Relaxed structures: CaLaAgTe3

In CaLaAgTe3, a fraction x of the Ca atoms was replaced by Sr. Every composition used one cell of 12 atoms with 2 of these sites, and the atoms and the lattice relaxed.

SrCaLa2Ag2Te6 (Pm), relaxed in PBEsol (VASP):
{"group": "Pm", "cell": {"a": 9.057, "b": 4.344, "c": 9.738, "beta": 101.78}, "sites": [["Ag", "1a", 0.9256, 0, 0.9197], ["Ag", "1b", 0.0835, 0.5, 0.0833], ["Ca", "1a", 0.3316, 0, 0.3315], ["La", "1a", 0.8219, 0, 0.2622], ["La", "1b", 0.1773, 0.5, 0.744], ["Sr", "1b", 0.6626, 0.5, 0.6659], ["Te", "1a", 0.2492, 0, 0.0018], ["Te", "1a", 0.4, 0, 0.6586], ["Te", "1a", 0.9186, 0, 0.6286], ["Te", "1b", 0.0878, 0.5, 0.3721], ["Te", "1b", 0.5811, 0.5, 0.3266], ["Te", "1b", 0.7608, 0.5, 0.0056]]}

SrCaLa2Ag2Te6 (Pm), relaxed in TM (VASP):
{"group": "Pm", "cell": {"a": 9.039, "b": 4.362, "c": 9.834, "beta": 101.94}, "sites": [["Ag", "1a", 0.9277, 0, 0.9189], ["Ag", "1b", 0.0805, 0.5, 0.0834], ["Ca", "1a", 0.3304, 0, 0.3335], ["La", "1a", 0.8211, 0, 0.2577], ["La", "1b", 0.1786, 0.5, 0.7487], ["Sr", "1b", 0.6639, 0.5, 0.6642], ["Te", "1a", 0.2524, 0, 0.0054], ["Te", "1a", 0.4009, 0, 0.6601], ["Te", "1a", 0.9201, 0, 0.6287], ["Te", "1b", 0.0872, 0.5, 0.3713], ["Te", "1b", 0.5803, 0.5, 0.326], ["Te", "1b", 0.7569, 0.5, 0.002]]}

SrLaAgTe3 (P21/m), relaxed in PBEsol (VASP):
{"group": "P2_1/m", "cell": {"a": 9.243, "b": 4.361, "c": 9.797, "beta": 101.06}, "sites": [["Ag", "2e", 0.0779, 0.75, 0.081], ["La", "2e", 0.173, 0.75, 0.738], ["Sr", "2e", 0.3365, 0.25, 0.3292], ["Te", "2e", 0.0829, 0.75, 0.3701], ["Te", "2e", 0.2367, 0.25, 0.9924], ["Te", "2e", 0.4027, 0.25, 0.6666]]}
